Relaxed structures: InGa3P4

A uniaxial stress strained InGa3P4 along [1-100]. Positive strain is tensile. Indices refer to the conventional cell of the ordered crystal (R3m). On the cubic axes of the simpler crystal in which Ga and In aren't told apart, [1-100] is of the type <211>. The atoms and the rest of the lattice relaxed, so that the only stress is the imposed one.

InGa3P4 (R3m), -2.4% uniaxial strain along [1-100], relaxed in PBE (VASP):
{"group": "Cm", "cell": {"a": 6.712, "b": 4.001, "c": 13.272, "beta": 100.29}, "sites": [["Ga", "2a", 0.0032, 0.5, 0.5075], ["Ga", "2a", 0.2507, 0, 0.7495], ["Ga", "2a", 0.4982, 0.5, 0.9917], ["In", "2a", 0.2515, 0.5, 0.248], ["P", "2a", 0.1828, 0.5, 0.0514], ["P", "2a", 0.1877, 0, 0.5669], ["P", "2a", 0.4352, 0.5, 0.8091], ["P", "2a", 0.4407, 0, 0.326]]}

InGa3P4 (R3m), -1.2% uniaxial strain along [1-100], relaxed in PBE (VASP):
{"group": "Cm", "cell": {"a": 6.795, "b": 3.985, "c": 13.242, "beta": 100.12}, "sites": [["Ga", "2a", 0.0021, 0, 0.0081], ["Ga", "2a", 0.2498, 0.5, 0.2504], ["Ga", "2a", 0.4973, 0, 0.4924], ["In", "2a", 0.2494, 0, 0.7517], ["P", "2a", 0.0587, 0.5, 0.6743], ["P", "2a", 0.0643, 0, 0.1911], ["P", "2a", 0.3119, 0.5, 0.4333], ["P", "2a", 0.3166, 0, 0.9487]]}

InGa3P4 (R3m), +1.2% uniaxial strain along [1-100], relaxed in PBE (VASP):
{"group": "Cm", "cell": {"a": 6.96, "b": 3.958, "c": 13.183, "beta": 99.89}, "sites": [["Ga", "2a", 0.0029, 0, 0.0076], ["Ga", "2a", 0.2504, 0.5, 0.25], ["Ga", "2a", 0.4977, 0, 0.4922], ["In", "2a", 0.2513, 0, 0.751], ["P", "2a", 0.0578, 0.5, 0.675], ["P", "2a", 0.0633, 0, 0.1914], ["P", "2a", 0.3108, 0.5, 0.4338], ["P", "2a", 0.3158, 0, 0.9489]]}

InGa3P4 (R3m), +2.4% uniaxial strain along [1-100], relaxed in PBE (VASP):
{"group": "Cm", "cell": {"a": 7.042, "b": 3.945, "c": 13.153, "beta": 99.8}, "sites": [["Ga", "2a", 0.0029, 0, 0.0074], ["Ga", "2a", 0.2505, 0.5, 0.2499], ["Ga", "2a", 0.4981, 0, 0.4921], ["In", "2a", 0.2523, 0, 0.7507], ["P", "2a", 0.0575, 0.5, 0.6753], ["P", "2a", 0.0629, 0, 0.1915], ["P", "2a", 0.3105, 0.5, 0.434], ["P", "2a", 0.3153, 0, 0.949]]}

InGa3P4 (R3m), +2.4% uniaxial strain along [1-100], other dimensions held, relaxed in PBE (VASP):
{"group": "Cm", "cell": {"a": 7.042, "b": 3.971, "c": 13.221, "beta": 100.23}, "sites": [["Ga", "2a", 0.0025, 0, 0.0075], ["Ga", "2a", 0.2505, 0.5, 0.25], ["Ga", "2a", 0.4983, 0, 0.4923], ["In", "2a", 0.2524, 0, 0.7506], ["P", "2a", 0.0577, 0.5, 0.6754], ["P", "2a", 0.0629, 0, 0.1915], ["P", "2a", 0.3107, 0.5, 0.434], ["P", "2a", 0.315, 0, 0.9489]]}
